Triclinic Cu3AgGe2S4Se2 from first principles

Cu3AgGe2S4Se2 was derived from Ag2SnS2Se (Cmc21) by replacing 75% of the Ag by Cu in an ordered pattern, then replacing Sn by Ge.

Method
We optimised the atoms and lattice with plane-wave r2SCAN in VASP. We then ran the hybrid HSE06 (VASP) on the result. For comparison we relaxed it with PBEsol (VASP).

Computing times, on virtual CPUs of a shared AMD EPYC server
Method | k-points | One run
r2SCAN (VASP) | 6×6×5 | not given
r2SCAN (GPAW) | 6×6×5 | 10 min on 8 CPUs
PBEsol (VASP) | 6×6×5 | not given
HSE06 (VASP) | 3×3×3 | not given
One run is the wall time to compute the 12-atom cell from scratch, at fixed geometry with those k-points, plus any analysis of its bands, orbitals and charges, which differs between methods.

The formation energy's elemental references include the S8 molecule.

Structure
data_Cu3AgGe2S4Se2
_symmetry_space_group_name_H-M 'P1'
_symmetry_Int_Tables_number 1
_cell_length_a 6.391
_cell_length_b 6.595
_cell_length_c 6.628
_cell_angle_alpha 60.61
_cell_angle_beta 89.79
_cell_angle_gamma 89.51
loop_
_atom_site_label
_atom_site_fract_x
_atom_site_fract_y
_atom_site_fract_z
S1 0.3961 0.0025 0.6658
S2 0.852 0.0035 0.3055
S3 0.3612 0.338 0.9967
S4 0.8531 0.6366 0.0258
Se1 0.8477 0.3495 0.6772
Se2 0.3462 0.6756 0.3275
Ag1 0.0052 0.9756 0.6688
Cu1 0.4945 0.0243 0.3218
Cu2 0.009 0.3269 0.022
Cu3 0.4957 0.6626 0.9913
Ge1 0.4644 0.325 0.68
Ge2 0.9574 0.6797 0.3177

Properties
Property | r2SCAN | HSE06 | PBEsol
Band gap (eV) | 0.50 | 1.30 | 0.18
Formation energy (eV/atom) | −0.350 | n/a | −0.286
Volume per atom (Å³) | 20.28 | n/a | 19.83
Harmonic-mean electron mass (m_e) | 0.110 | n/a | n/a
Harmonic-mean hole mass (m_e) | 0.29 | n/a | n/a

In r2SCAN the gap is direct; the valence edge is mainly Cu d and S p.

Stability
At 0 K, the machine-learned potential PET-OMat-S finds no imaginary vibration at the zone centre.